Relaxed structures: La2NiSnO6

In La2NiSnO6, the spins of the Ni atoms were started parallel, alternating in sign from one plane of Ni to the next, or absent. Indices refer to the conventional cell of the ordered crystal (P21/c). The atoms, the lattice and the sizes of the moments relaxed in each state.

La2NiSnO6 (P21/c), spins ferromagnetic, relaxed in PBE:
{"group": "P2_1/c", "cell": {"a": 5.655, "b": 5.821, "c": 9.808, "beta": 124.69}, "sites": [["La", "4e", 0.2351, 0.5521, 0.2492], ["Ni", "2a", 0, 0, 0], ["O", "4e", 0.1521, 0.7015, 0.9488], ["O", "4e", 0.2468, 0.2057, 0.947], ["O", "4e", 0.3491, 0.5319, 0.7505], ["Sn", "2d", 0.5, 0, 0.5]]}

La2NiSnO6 (P21/c), spins alternating (001) planes, relaxed in PBE:
{"group": "P2_1/c", "cell": {"a": 5.654, "b": 5.821, "c": 9.804, "beta": 124.7}, "sites": [["La", "4e", 0.2353, 0.5521, 0.2492], ["Ni", "2a", 0, 0, 0], ["O", "4e", 0.1522, 0.7014, 0.9493], ["O", "4e", 0.2473, 0.2054, 0.9475], ["O", "4e", 0.3479, 0.5315, 0.7503], ["Sn", "2d", 0.5, 0, 0.5]]}

La2NiSnO6 (P21/c), no spin, relaxed in PBE:
{"group": "P2_1/c", "cell": {"a": 5.643, "b": 5.809, "c": 9.784, "beta": 124.64}, "sites": [["La", "4e", 0.2353, 0.5516, 0.249], ["Ni", "2a", 0, 0, 0], ["O", "4e", 0.154, 0.7051, 0.9512], ["O", "4e", 0.2437, 0.2046, 0.9501], ["O", "4e", 0.3411, 0.5287, 0.7479], ["Sn", "2d", 0.5, 0, 0.5]]}
